Relaxed structures: Ag4CdGe2S7

In Ag4CdGe2S7, one Ge atom in 4 (site 1 of 2) was replaced by Ga or Bi. All runs used one cell of 28 atoms, in which the atoms and the lattice relaxed.

Ag4CdGe2S7 (Cc), relaxed in r2SCAN:
{"group": "Cc", "cell": {"a": 17.57, "b": 6.835, "c": 10.588, "beta": 93.34}, "sites": [["Ag", "4a", 0.0679, 0.3005, 0.3459], ["Ag", "4a", 0.2179, 0.3152, 0.0655], ["Ag", "4a", 0.2752, 0.1705, 0.4454], ["Ag", "4a", 0.4999, 0.3816, 0.4912], ["Cd", "4a", 0.4272, 0.1698, 0.1565], ["Ge", "4a", 0.1378, 0.1797, 0.702], ["Ge", "4a", 0.3488, 0.3281, 0.776], ["S", "4a", 0.0457, 0.3242, 0.8051], ["S", "4a", 0.1096, 0.1256, 0.157], ["S", "4a", 0.1635, 0.3416, 0.5321], ["S", "4a", 0.2442, 0.1725, 0.8482], ["S", "4a", 0.3183, 0.3591, 0.2467], ["S", "4a", 0.3894, 0.1853, 0.6039], ["S", "4a", 0.4396, 0.2923, 0.929]]}

Ga substituting for Ge (site 1 of 2) in Ag4CdGe2S7 (Cc), 1 in 4, relaxed in r2SCAN:
28
Lattice="-0.003 -6.8157 0.0082 -8.8012 -3.4117 0.0034 0.5907 0.0129 -10.5784" pbc="T T T"
Ag -8.214 -9.291 -10.529
Ag -4.346 -8.037 -9.932
S -7.26 -4.713 -9.805
S -3.848 -5.651 -9.032
Ag -0.679 -2.167 -8.905
S -0.294 -4.631 -8.511
Ge -5.68 -4.598 -8.232
S -5.134 -2.476 -7.842
Ga -2.055 -5.623 -7.47
S -1.525 -0.935 -6.959
Cd -7.142 -8.004 -6.943
S -6.475 -5.582 -6.398
Ag -3.396 -2.228 -5.955
S -2.589 -4.547 -5.596
Ag -8.506 -4.262 -5.259
Ag -4.616 -5.624 -4.669
S -7.508 -8.849 -4.527
S -4.092 -7.981 -3.696
Ag -0.996 -4.686 -3.698
S -0.6 -2.163 -3.187
Ge -5.985 -9.035 -2.925
S -5.454 -4.347 -2.575
Ge -2.312 -1.177 -2.142
S -1.839 -5.894 -1.689
Cd -7.43 -5.605 -1.584
S -6.78 -8.046 -1.102
Ag -3.77 -4.595 -0.662
S -2.853 -2.255 -0.321

Ga substituting for Ge (site 1 of 2) in Ag4CdGe2S7 (Cc), 1 in 4, relaxed in PBEsol:
28
Lattice="-0.0009 -6.755 0.0002 -8.7482 -3.3787 -0.0262 0.5564 0.0005 -10.3695" pbc="T T T"
Ag -8.176 -9.21 -10.384
Ag -4.365 -7.945 -9.765
S -7.283 -4.651 -9.64
S -3.841 -5.62 -8.907
Ag -0.69 -2.169 -8.751
S -0.298 -4.588 -8.38
Ge -5.668 -4.558 -8.085
S -5.102 -2.43 -7.693
Ga -2.054 -5.594 -7.335
Cd -7.126 -7.947 -6.834
S -1.526 -0.969 -6.817
S -6.467 -5.555 -6.245
Ag -3.4 -2.235 -5.86
S -2.602 -4.517 -5.461
Ag -8.445 -4.271 -5.214
Ag -4.61 -5.6 -4.599
S -7.537 -8.824 -4.474
S -4.078 -7.898 -3.694
Ag -0.982 -4.597 -3.626
S -0.582 -2.154 -3.152
Ge -5.962 -8.966 -2.899
S -5.399 -4.341 -2.536
Ge -2.306 -1.152 -2.111
S -1.818 -5.801 -1.653
Cd -7.386 -5.553 -1.582
S -6.758 -7.97 -1.065
Ag -3.732 -4.522 -0.683
S -2.863 -2.23 -0.277

Ga substituting for Ge (site 1 of 2) in Ag4CdGe2S7 (Cc), 1 in 4, relaxed in r2SCAN+rVV10:
28
Lattice="-0.0056 -6.7565 0.0115 -8.7567 -3.3854 -0.0038 0.577 0.0181 -10.5379" pbc="T T T"
Ag -8.179 -9.228 -10.501
Ag -4.32 -7.977 -9.913
S -7.233 -4.69 -9.77
S -3.838 -5.614 -8.993
Ag -0.697 -2.129 -8.863
S -0.301 -4.585 -8.497
Ge -5.661 -4.555 -8.198
S -5.106 -2.436 -7.822
Ga -2.052 -5.565 -7.445
Cd -7.124 -7.928 -6.933
S -1.524 -0.925 -6.913
S -6.46 -5.522 -6.363
Ag -3.417 -2.182 -5.922
S -2.574 -4.483 -5.577
Ag -8.462 -4.199 -5.235
Ag -4.587 -5.584 -4.677
S -7.468 -8.74 -4.513
S -4.074 -7.902 -3.674
Ag -1.005 -4.664 -3.678
S -0.592 -2.149 -3.194
Ge -5.958 -8.96 -2.911
S -5.423 -4.329 -2.583
Ge -2.294 -1.172 -2.137
S -1.837 -5.834 -1.667
Cd -7.401 -5.562 -1.591
S -6.752 -7.987 -1.084
Ag -3.793 -4.573 -0.655
S -2.82 -2.263 -0.323

Bi substituting for Ge (site 1 of 2) in Ag4CdGe2S7 (Cc), 1 in 4, relaxed in r2SCAN:
28
Lattice="-0.0392 -6.8557 -0.0071 -9.0838 -3.4798 -0.0297 0.5759 -0.0074 -10.5" pbc="T T T"
Ag -4.606 -8.408 -9.976
S -7.732 -4.579 -9.768
S -4.459 -5.882 -9.285
Ag -0.676 -2.346 -8.758
S 0.065 -4.708 -8.546
Ge -6.052 -4.687 -8.31
S -5.215 -2.67 -7.781
Bi -2.172 -5.602 -7.509
Cd -7.164 -8.095 -6.905
S -1.593 -1.131 -6.826
S -6.697 -5.633 -6.383
Ag -3.492 -2.519 -5.855
Ag -8.747 -4.336 -5.268
S -2.438 -4.665 -5.15
Ag -4.727 -5.495 -4.845
S -7.809 -8.915 -4.555
S -4.286 -8.053 -3.712
Ag -0.819 -4.696 -3.185
S -0.637 -2.099 -3.11
Ge -6.211 -9.085 -3.019
S -5.754 -4.38 -2.668
Ge -2.457 -1.243 -2.116
S -2.205 -5.974 -1.586
Cd -7.72 -5.555 -1.521
S -6.996 -8.052 -1.204
Ag -4.177 -4.489 -0.693
Ag -0.036 -5.698 -0.376
S -2.928 -2.358 -0.288

Bi substituting for Ge (site 1 of 2) in Ag4CdGe2S7 (Cc), 1 in 4, relaxed in PBEsol:
28
Lattice="-0.0458 -6.7744 -0.0197 -9.011 -3.4477 -0.0479 0.5568 -0.026 -10.3205" pbc="T T T"
Ag -4.586 -8.32 -9.828
S -7.724 -4.519 -9.619
S -4.435 -5.84 -9.176
Ag -0.675 -2.325 -8.614
S 0.05 -4.649 -8.456
Ge -6.019 -4.639 -8.174
S -5.174 -2.615 -7.643
Bi -2.188 -5.542 -7.406
Cd -7.158 -8.015 -6.811
S -1.587 -1.16 -6.698
S -6.649 -5.596 -6.235
Ag -3.482 -2.515 -5.777
Ag -8.674 -4.356 -5.22
S -2.451 -4.612 -5.04
Ag -4.682 -5.515 -4.754
S -7.828 -8.883 -4.515
S -4.266 -7.949 -3.729
Ag -0.812 -4.626 -3.137
S -0.597 -2.099 -3.08
Ge -6.18 -9.003 -3.009
S -5.674 -4.376 -2.634
Ge -2.432 -1.225 -2.101
S -2.193 -5.865 -1.563
Cd -7.646 -5.494 -1.504
S -6.947 -7.969 -1.175
Ag -4.129 -4.4 -0.691
Ag -0.038 -5.623 -0.414
S -2.906 -2.323 -0.245

Bi substituting for Ge (site 1 of 2) in Ag4CdGe2S7 (Cc), 1 in 4, relaxed in r2SCAN+rVV10:
28
Lattice="-0.0539 -6.7785 -0.0235 -9.0355 -3.4604 -0.0268 0.5852 -0.0313 -10.4493" pbc="T T T"
Ag -4.528 -8.421 -9.969
S -7.697 -4.558 -9.723
S -4.452 -5.909 -9.228
Ag -0.659 -2.331 -8.672
S 0.09 -4.683 -8.545
Ge -6.023 -4.68 -8.265
S -5.155 -2.679 -7.745
Bi -2.174 -5.493 -7.505
Cd -7.118 -8.045 -6.888
S -1.624 -1.106 -6.802
S -6.674 -5.596 -6.333
Ag -3.498 -2.494 -5.791
Ag -8.711 -4.29 -5.274
S -2.392 -4.614 -5.116
Ag -4.674 -5.456 -4.856
S -7.797 -8.812 -4.543
S -4.28 -7.956 -3.711
Ag -0.825 -4.651 -3.129
S -0.618 -2.067 -3.129
Ge -6.193 -9.005 -3.026
S -5.719 -4.373 -2.679
Ge -2.436 -1.251 -2.115
S -2.239 -5.915 -1.563
Cd -7.688 -5.508 -1.515
S -6.946 -7.985 -1.194
Ag -4.223 -4.458 -0.661
Ag -0.048 -5.612 -0.435
S -2.854 -2.402 -0.3
